Relaxed structures: V2N

In V2N, every V atom was replaced by Fe or Nb. Each began in the structure of V2N, and the atoms and the lattice relaxed within its symmetry.

Fe2N (P-31m), spin-polarized, relaxed in PBEsol (GPAW):
{"group": "P-31m", "cell": {"a": 4.689, "c": 4.3}, "sites": [["Fe", "6k", 0, 0.3321, 0.2498], ["N", "1a", 0, 0, 0], ["N", "2d", "1/3", "2/3", 0.5]]}

Nb2N (P-31m), held on the lattice of V2N, relaxed in PBEsol (GPAW):
{"group": "P-31m", "cell": {"a": 4.866, "c": 4.509}, "sites": [["N", "1a", 0, 0, 0], ["N", "2d", "1/3", "2/3", 0.5], ["Nb", "6k", 0, 0.3351, 0.2455]]}
